Relaxed structures: In4N2PAs

One point defect at a time was put into In4N2PAs: As-on-P antisite; As vacancy; P-on-As antisite. The perfect cell has 32 atoms. Its lattice was held, and the atoms relaxed.

A neutral As-on-P antisite in In4N2PAs (I-42m), 32-atom cell, relaxed in r2SCAN (VASP):
{"group": "I-4m2", "cell": {"a": 7.793, "c": 21.906}, "sites": [["As", "2b", 0, 0, 0.5], ["As", "4e", 0, 0, 0.2515], ["As", "4f", 0, 0.5, 0.5002], ["In", "8i", 0, 0.2442, 0.9263], ["In", "8i", 0, 0.2499, 0.4241], ["In", "8i", 0, 0.2529, 0.1772], ["In", "8i", 0, 0.2564, 0.6758], ["N", "16j", 0.2483, 0.2485, 0.8744], ["P", "2a", 0, 0, 0], ["P", "2c", 0, 0.5, 0.25], ["P", "2d", 0, 0.5, 0.75]]}

A neutral As-on-P antisite in In4N2PAs (I-42m), 32-atom cell, relaxed in PBEsol (VASP):
{"group": "I-4m2", "cell": {"a": 7.758, "c": 21.869}, "sites": [["As", "2b", 0, 0, 0.5], ["As", "4e", 0, 0, 0.2517], ["As", "4f", 0, 0.5, 0.5003], ["In", "8i", 0, 0.2439, 0.9262], ["In", "8i", 0, 0.2499, 0.4239], ["In", "8i", 0, 0.253, 0.1771], ["In", "8i", 0, 0.2567, 0.6756], ["N", "16j", 0.2482, 0.2484, 0.8744], ["P", "2a", 0, 0, 0], ["P", "2c", 0, 0.5, 0.25], ["P", "2d", 0, 0.5, 0.75]]}

A neutral As vacancy in In4N2PAs (I-42m), 32-atom cell, relaxed in r2SCAN (VASP):
{"group": "I-4m2", "cell": {"a": 7.793, "c": 21.906}, "sites": [["As", "2b", 0, 0, 0.5], ["As", "2c", 0, 0.5, 0.25], ["As", "2d", 0, 0.5, 0.75], ["In", "8i", 0, 0.2251, 0.9288], ["In", "8i", 0, 0.2421, 0.1778], ["In", "8i", 0, 0.2501, 0.6726], ["In", "8i", 0, 0.2593, 0.4271], ["N", "16j", 0.2437, 0.2482, 0.1231], ["P", "4e", 0, 0, 0.2544], ["P", "4f", 0, 0.5, 0.504]]}

A neutral As vacancy in In4N2PAs (I-42m), 32-atom cell, relaxed in PBEsol (VASP):
{"group": "I-4m2", "cell": {"a": 7.758, "c": 21.869}, "sites": [["As", "2b", 0, 0, 0.5], ["As", "2c", 0, 0.5, 0.25], ["As", "2d", 0, 0.5, 0.75], ["In", "8i", 0, 0.2251, 0.9292], ["In", "8i", 0, 0.2412, 0.1778], ["In", "8i", 0, 0.2506, 0.6721], ["In", "8i", 0, 0.2597, 0.4269], ["N", "16j", 0.2432, 0.2475, 0.123], ["P", "4e", 0, 0, 0.255], ["P", "4f", 0, 0.5, 0.504]]}

A neutral P-on-As antisite in In4N2PAs (I-42m), 32-atom cell, relaxed in r2SCAN (VASP):
{"group": "I-4m2", "cell": {"a": 7.793, "c": 21.906}, "sites": [["As", "2b", 0, 0, 0.5], ["As", "2c", 0, 0.5, 0.25], ["As", "2d", 0, 0.5, 0.75], ["In", "8i", 0, 0.2438, 0.1766], ["In", "8i", 0, 0.247, 0.6752], ["In", "8i", 0, 0.2501, 0.928], ["In", "8i", 0, 0.2557, 0.426], ["N", "16j", 0.2484, 0.2485, 0.8756], ["P", "2a", 0, 0, 0], ["P", "4e", 0, 0, 0.2514], ["P", "4f", 0, 0.5, 0.5002]]}

A neutral P-on-As antisite in In4N2PAs (I-42m), 32-atom cell, relaxed in PBEsol (VASP):
{"group": "I-4m2", "cell": {"a": 7.758, "c": 21.869}, "sites": [["As", "2b", 0, 0, 0.5], ["As", "2c", 0, 0.5, 0.25], ["As", "2d", 0, 0.5, 0.75], ["In", "8i", 0, 0.2435, 0.1765], ["In", "8i", 0, 0.2469, 0.675], ["In", "8i", 0, 0.2501, 0.928], ["In", "8i", 0, 0.2561, 0.4259], ["N", "16j", 0.2484, 0.2484, 0.8756], ["P", "2a", 0, 0, 0], ["P", "4e", 0, 0, 0.2515], ["P", "4f", 0, 0.5, 0.5002]]}
